Relaxed structures: Ga2Al2NP3

Shear strain was applied to Ga2Al2NP3 between [010] and [001]. The strain is the decrease of the right angle between them, in hundredths of a radian. Indices refer to the conventional cell of the ordered crystal (Pm). Only the atoms relaxed in the strained cells.

Ga2Al2NP3 (Pm), +1.5% shear strain between [010] and [001], relaxed in PBE (VASP):
8
Lattice="0.0484 6.4515 -0.0001 -3.7443 -0.0281 0 -0.0158 -2.1128 6.0731" pbc="T T T"
Al -1.84 3.238 0.282
N -1.835 3.249 2.234
P -0.009 0.001 2.263
Ga 0.003 2.319 2.925
Ga -1.831 5.182 2.947
P -1.884 -1.011 5.305
P 0.013 2.155 5.329
Al -3.702 4.308 6.043

Ga2Al2NP3 (Pm), +3% shear strain between [010] and [001], relaxed in PBE (VASP):
8
Lattice="0.0968 6.4515 -0.0001 -3.7443 -0.0562 0 -0.0317 -2.1128 6.0731" pbc="T T T"
Al -1.808 3.224 0.283
N -1.797 3.237 2.233
P -0.017 0 2.262
Ga 0.003 2.315 2.927
Ga -1.788 5.167 2.947
P -1.897 -1.024 5.304
P 0.027 2.156 5.33
Al -3.663 4.281 6.042

Ga2Al2NP3 (Pm), +4.5% shear strain between [010] and [001], relaxed in PBE (VASP):
8
Lattice="0.1452 6.4515 -0.0001 -3.7443 -0.0842 0 -0.0475 -2.1128 6.0731" pbc="T T T"
Al -1.776 3.211 0.284
N -1.758 3.226 2.231
P -0.024 -0.002 2.261
Ga 0.002 2.308 2.931
Ga -1.746 5.152 2.946
P -1.909 -1.036 5.302
P 0.04 2.158 5.332
Al -3.622 4.255 6.041
